Relaxed structures: GaAlNAs

Films of GaAlNAs with (11-20) faces were cut to different thicknesses. Each has the bulk's composition, and bare surfaces. Indices refer to the conventional cell of the ordered crystal (R3m). The in-plane lattice was held at the bulk's, and all atoms relaxed.

GaAlNAs (R3m), relaxed in PBE (VASP):
{"group": "R3m", "cell": {"a": 3.541, "c": 18.292}, "sites": [["Al", "3a", 0, 0, 0.0154], ["As", "3a", 0, 0, 0.8792], ["Ga", "3a", 0, 0, 0.4823], ["N", "3a", 0, 0, 0.3731]]}
